Na6CuCrF12 (R-3)

The starting structure is that of Li3CuF6 (R-3), with the Cu on one of its sites replaced by Cr, and Li replaced by Na.

Method
VASP relaxed the atoms and the lattice in PBE+U, with PBE PAW potentials (F, Na_pv, Cr_pv, Cu), a 520 eV cutoff, Gaussian smearing of 0.05 eV, U = 3.7 eV on Cr d and 4×4×4 k-points along the computed cell's own vectors. r2SCAN was run once at that geometry, with no U, from the same starting spins. Its potential for Cr has the 3p shell in the core. The spins are collinear and spin–orbit coupling is left out, so no moment has an orbital part. An atom's moment is the part within a sphere round it, so the atoms' moments needn't add up to the cell's. In a test, such moments on V to Ni lay typically 0.2 to 0.4 μB from measured ordered moments. In a test, a search of spin orders like the one below ended with antiparallel spins for three in four known antiferromagnets, and with parallel ones for seven in eight ferromagnets.

Computing times, on virtual CPUs of a shared Intel Xeon server
Method | k-points | Work | Runs | Total CPU time
PBE+U (VASP) | 4×4×4 | 1 cell of 20 atoms, relaxed | 3 | 65 min
r2SCAN (VASP) | 4×4×4 | 1 cell of 20 atoms, fixed geometry | 1 | 71 min
A total includes any relaxation, mostly from another method's geometry, and further runs for band edges, spin states, other properties or references, whose cells and meshes can differ.

The PBE+U formation energy is against the pure elements, each relaxed by the same method but with no U on Cr. It includes the fitted corrections of Wang et al. (2021) that the Materials Project uses: −0.462 eV for each F and −1.999 eV for each Cr. In a test on known compounds, such values lay typically 0.05 eV per atom from measured enthalpies, and over 0.18 in one case of ten. It doesn't show whether the crystal is stable against other compounds.

Structure
The crystal is trigonal (R-3). Its 20-atom cell in JSON:
{"lattice_angstrom": [[4.6574, 2.689, 3.708], [-4.6574, 2.689, 3.708], [0.0, -5.378, 3.708]], "species": ["F", "F", "F", "F", "F", "F", "F", "F", "F", "F", "F", "F", "Na", "Na", "Na", "Na", "Na", "Na", "Cr", "Cu"], "fractional": [[0.065, 0.7183, 0.9307], [0.0693, 0.935, 0.2817], [0.2152, 0.4217, 0.5472], [0.2817, 0.0693, 0.935], [0.4217, 0.5472, 0.2152], [0.4528, 0.7848, 0.5783], [0.5472, 0.2152, 0.4217], [0.5783, 0.4528, 0.7848], [0.7183, 0.9307, 0.065], [0.7848, 0.5783, 0.4528], [0.9307, 0.065, 0.7183], [0.935, 0.2817, 0.0693], [0.0646, 0.5613, 0.2503], [0.2503, 0.0646, 0.5613], [0.4387, 0.7497, 0.9354], [0.5613, 0.2503, 0.0646], [0.7497, 0.9354, 0.4387], [0.9354, 0.4387, 0.7497], [0.5, 0.5, 0.5], [0.0, 0.0, 0.0]]}

Spin moments in μB, in the same order of atoms:
PBE+U: 0.14 0.14 0.00 0.14 0.00 0.00 0.00 0.00 0.14 0.00 0.14 0.14 0.00 0.00 0.00 0.00 0.00 0.00 2.91 1.06
r2SCAN: 0.13 0.13 0.01 0.13 0.01 0.01 0.01 0.01 0.13 0.01 0.13 0.13 0.00 0.00 0.00 0.00 0.00 0.00 2.87 1.14

Results
Net spin moment of the 20-atom cell: PBE+U gives 5.00 μB, r2SCAN gives 5.00 μB
Formation energy: PBE+U gives −2.818 eV/atom
Volume: PBE+U gives 13.93 Å³ per atom

In PBE+U the state given has parallel spins, and a gap at the computed k-points. Its spins started with sizes of 4 μB on Cr and 1 μB on Cu. The crystal was first relaxed from a start with parallel spins, and one other pattern of signs was then tried at that geometry. The first state is the one given. The other had antiparallel spins that don't cancel, with a net moment of 1.00 μB for this cell, and lay within 1 meV per atom of Cr or Cu of it, above or below. So small a difference leaves the true order open. The relaxation kept the symmetry of the atoms and their starting spins. Any distortions of under 0.02 Å were then averaged out.